Relaxed structures: CsRbGe2I6

In CsRbGe2I6, every I atom was replaced by Cl or Br. Each began in the structure of CsRbGe2I6, and the atoms and the lattice relaxed within its symmetry.

CsRbGe2I6 (Pm), relaxed in LDA (GPAW):
{"group": "Pm", "cell": {"a": 6.465, "b": 8.124, "c": 7.806, "beta": 110.52}, "sites": [["Cs", "1a", 0.2725, 0, 0.6836], ["Ge", "1a", 0.0025, 0, 0.0433], ["Ge", "1b", 0.9955, 0.5, 0.9552], ["I", "1a", 0.6615, 0, 0.1613], ["I", "1b", 0.3499, 0.5, 0.8522], ["I", "2c", 0.2082, 0.264, 0.2819], ["I", "2c", 0.7882, 0.2405, 0.7109], ["Rb", "1b", 0.7254, 0.5, 0.3187]]}

CsRbGe2Cl6 (Pm), relaxed in PBEsol (VASP):
{"group": "Pm", "cell": {"a": 5.853, "b": 7.034, "c": 8.025, "beta": 106.49}, "sites": [["Cl", "1a", 0.6735, 0, 0.1355], ["Cl", "1b", 0.3302, 0.5, 0.8833], ["Cl", "2c", 0.1844, 0.2476, 0.3107], ["Cl", "2c", 0.816, 0.2595, 0.6794], ["Cs", "1a", 0.3249, 0, 0.7055], ["Ge", "1a", 0.0615, 0, 0.1135], ["Ge", "1b", 0.9318, 0.5, 0.8847], ["Rb", "1b", 0.6773, 0.5, 0.2974]]}

CsRbGe2Cl6 (Pm), relaxed in LDA (GPAW):
{"group": "Pm", "cell": {"a": 5.674, "b": 6.82, "c": 7.592, "beta": 106.18}, "sites": [["Cl", "1a", 0.6688, 0, 0.1465], ["Cl", "1b", 0.3362, 0.5, 0.8781], ["Cl", "2c", 0.192, 0.2547, 0.3092], ["Cl", "2c", 0.8083, 0.2545, 0.6781], ["Cs", "1a", 0.3194, 0, 0.7054], ["Ge", "1a", 0.0587, 0, 0.1043], ["Ge", "1b", 0.9317, 0.5, 0.8942], ["Rb", "1b", 0.6848, 0.5, 0.297]]}

CsRbGe2Br6 (Pm), relaxed in LDA (GPAW):
{"group": "Pm", "cell": {"a": 5.975, "b": 7.448, "c": 7.591, "beta": 108.17}, "sites": [["Br", "1a", 0.661, 0, 0.1501], ["Br", "1b", 0.3489, 0.5, 0.8692], ["Br", "2c", 0.1959, 0.26, 0.2884], ["Br", "2c", 0.8018, 0.2478, 0.7011], ["Cs", "1a", 0.2969, 0, 0.6884], ["Ge", "1a", 0.0297, 0, 0.0703], ["Ge", "1b", 0.9653, 0.5, 0.9297], ["Rb", "1b", 0.7026, 0.5, 0.3133]]}

CsRbGe2Br6 (Pm), held on the lattice of CsRbGe2I6, relaxed in PBEsol (VASP):
{"group": "Pm", "cell": {"a": 6.65, "b": 8.263, "c": 8.116, "beta": 110.69}, "sites": [["Br", "1a", 0.6601, 0, 0.1238], ["Br", "1b", 0.3456, 0.5, 0.898], ["Br", "2c", 0.1613, 0.2374, 0.2769], ["Br", "2c", 0.836, 0.2675, 0.7113], ["Cs", "1a", 0.2891, 0, 0.6785], ["Ge", "1a", 0.0026, 0, 0.0705], ["Ge", "1b", 0.9881, 0.5, 0.9276], ["Rb", "1b", 0.7198, 0.5, 0.325]]}

CsRbGe2Br6 (Pm), held on the lattice of CsRbGe2I6, relaxed in LDA (GPAW):
{"group": "Pm", "cell": {"a": 6.465, "b": 8.126, "c": 7.803, "beta": 110.46}, "sites": [["Br", "1a", 0.6701, 0, 0.1271], ["Br", "1b", 0.3424, 0.5, 0.8903], ["Br", "2c", 0.1768, 0.2453, 0.2714], ["Br", "2c", 0.8243, 0.2595, 0.7181], ["Cs", "1a", 0.2914, 0, 0.674], ["Ge", "1a", 0.0113, 0, 0.0571], ["Ge", "1b", 0.9874, 0.5, 0.9418], ["Rb", "1b", 0.6951, 0.5, 0.3306]]}
